Computed properties of NbRuRhAl (P4mm)

The starting structure is that of RuAl (Pm-3m), with half of the Ru replaced by Rh and half of the Al replaced by Nb in one ordered arrangement.

How was it computed?
We optimised the atoms and lattice with plane-wave r2SCAN in our DFT code, keeping the symmetry. For comparison we relaxed it with PBEsol (our DFT code).

Computing times, on virtual CPUs of a shared Intel Xeon (Granite Rapids) server
Method | k-points | One run
r2SCAN (our DFT code) | 13×13×6 | 98 s on 1 CPU
r2SCAN (VASP) | 13×13×6 | not given
PBEsol (our DFT code) | 13×13×6 | 45 s on 1 CPU
SCAN (VASP) | 13×13×6 | not given
One run is the wall time to compute the 4-atom cell from scratch, at fixed geometry with those k-points, plus any analysis of its bands, orbitals and charges, which differs between methods.

The plasma energy is the unscreened one, from the bands' slopes on the Fermi surface, which was sampled on a fine grid of its own, and not on the k-mesh. It is not the plasmon's energy, which is shifted by transitions between bands. Among metals that have been measured, Drude fits to optical data mostly come within 10% of such values for simple and noble metals. They are up to about 40% lower for transition metals and their compounds, and lower still for strongly correlated ones. The mean over directions is a root mean square. The product ρλ of resistivity and mean free path follows from the Fermi surface alone, which was sampled on a fine grid of its own, and not on the k-mesh. It assumes one mean free path λ for all electrons, and gives neither ρ nor λ by itself. The smaller it is, the less resistivity a thin film's or wire's surfaces add. As a guide to real films it is rough: among metals that have been measured, fits to resistivity against thickness match it for some, and are larger for most, at times tenfold. The mean over directions is a harmonic one.

What does the calculation predict?
Property | Method and value
Formation energy (eV/atom) | r2SCAN gives −0.685, PBEsol gives −0.619
Volume per atom (Å³) | r2SCAN gives 14.54, PBEsol gives 14.34
Drude plasma energy (mean over directions), in eV | r2SCAN gives 4.85, PBEsol gives 4.87
Resistivity times mean free path, ρλ (mean over directions), in 10⁻¹⁶ Ω m² | r2SCAN gives 10.90, PBEsol gives 10.43

It has no band gap in r2SCAN, and the states at the Fermi level are mainly Nb d, Ru d and Rh d.

What is known of its stability?
At 0 K, PBEsol finds an imaginary vibration in a supercell of 72 atoms, which may only come from too few k-points.

Where are the atoms?
The crystal is tetragonal (P4mm). Its primitive cell in POSCAR format:
NbRuRhAl
1.0
3.0065 0 0
0 3.0065 0
0 0 6.4358
Al Nb Ru Rh
1 1 1 1
Direct
0 0 0.9979
0 0 0.5112
0.5 0.5 0.7636
0.5 0.5 0.2273